Crystal record: HfNiSi2 (P4/mmm)

This crystal was built from TiNiSi2 (Pmc21; itself made from TiSi by substitution) by replacing Ti by Hf.

We optimised the atoms and lattice with plane-wave PBEsol in GPAW, keeping the symmetry. For comparison we relaxed it with the machine-learned potential MACE-MPA-0, LAK (VASP) and PBE (VASP).

Computing times, on virtual CPUs of a shared server
Method | k-points | One run
PBEsol (GPAW) | 11×11×12 | 2.1 min on 2 CPUs
PBE (VASP) | 11×11×12 | not given
LAK (VASP) | 11×11×12 | not given
MACE-MPA-0 | n/a | under 1 s on 1 CPU
One run is the wall time to compute the 4-atom cell from scratch, at fixed geometry with those k-points, plus any analysis of its bands, orbitals and charges, which differs between methods.

A machine-learned potential finds that this structure, once disturbed, distorts and gains at least 93 meV per atom. The density of states is a broadened average over interpolated bands, and can be 20% or more from the value at the Fermi level itself. The properties listed below are for a state with no moment on Ni. The Fermi velocity is from interpolated bands, which at times puts it 10 to 20% too low.

data_HfNiSi2
_symmetry_space_group_name_H-M 'P4/mmm'
_symmetry_Int_Tables_number 123
_cell_length_a 3.883
_cell_length_b 3.883
_cell_length_c 3.704
_cell_angle_alpha 90
_cell_angle_beta 90
_cell_angle_gamma 90
loop_
_atom_site_label
_atom_site_fract_x
_atom_site_fract_y
_atom_site_fract_z
Si1 0 0.5 0
Hf1 0 0 0.5
Ni1 0.5 0.5 0.5

Property | Method and value
Formation energy (eV/atom) | PBEsol gives −0.510, MACE-MPA-0 gives −0.440, LAK gives −0.275, PBE gives −0.433
Volume per atom (Å³) | PBEsol gives 13.96, MACE-MPA-0 gives 14.09, LAK gives 14.35, PBE gives 14.35
Bulk modulus (GPa) | MACE-MPA-0 gives 175
Density of states at E_F (states/eV per atom) | PBEsol gives 0.46, LAK gives 0.44, PBE gives 0.48
Highest phonon at Γ (cm⁻¹) | MACE-MPA-0 gives 326
Mean Fermi velocity (10⁵ m/s) | PBEsol gives 5.2, LAK gives 5.3, PBE gives 5.1

It has no band gap in PBEsol, and the states at the Fermi level are mainly Ni d and Hf d.

At 0 K, local-orbital WC in the program SIESTA finds it unstable, with imaginary vibration at the zone centre (down to 73i cm⁻¹).